Trigonal Cu2Ag4GaSi from first principles

Cu2Ag4GaSi was modelled from Mn2Ag4GaSn (R-3m; itself made from Ni2MnSn by substitution) by replacing Sn by Si, then replacing Mn by Cu.

We optimised the atoms and lattice with plane-wave PBE in GPAW, keeping the symmetry. For comparison we relaxed it with the machine-learned potential SevenNet-l3i5.

Computing times, on virtual CPUs of a shared server
Method | k-points | One run
PBE (GPAW) | 9×9×9 | 2.9 min on 8 CPUs
TPSS (VASP) | 9×9×9 | not given
SevenNet-l3i5 | n/a | under 1 s on 1 CPU
One run is the wall time to compute the 8-atom cell from scratch, at fixed geometry with those k-points, plus any analysis of its bands, orbitals and charges, which differs between methods.

A machine-learned potential finds that this structure, once disturbed, distorts and gains at least 42 meV per atom. The density of states is a broadened average over interpolated bands, and can be 20% or more from the value at the Fermi level itself.

The crystal is trigonal (R-3m). Its primitive cell in POSCAR format:
Cu2Ag4GaSi
1.0
-4.4691 0 0
2.2346 -3.8704 0
2.2346 1.2901 7.2793
Cu Ga Ag Si
2 1 4 1
Direct
0.5036 0.2518 0.7554
0.4964 0.7482 0.2446
0 0 0
0.7536 0.3768 0.1304
0.2464 0.6232 0.8696
0.7466 0.8733 0.6199
0.2534 0.1267 0.3801
0 0.5 0.5

Property | Method and value
Formation energy (eV/atom) | PBE gives 0.111, SevenNet-l3i5 gives 0.107
Volume per atom (Å³) | PBE gives 15.74, SevenNet-l3i5 gives 15.87
Density of states at E_F (states/eV per atom) | PBE gives 0.28

It has no band gap in PBE.

At 0 K, SevenNet-l3i5 finds almost no stiffness against one strain. In PBE it is unstable against its elements.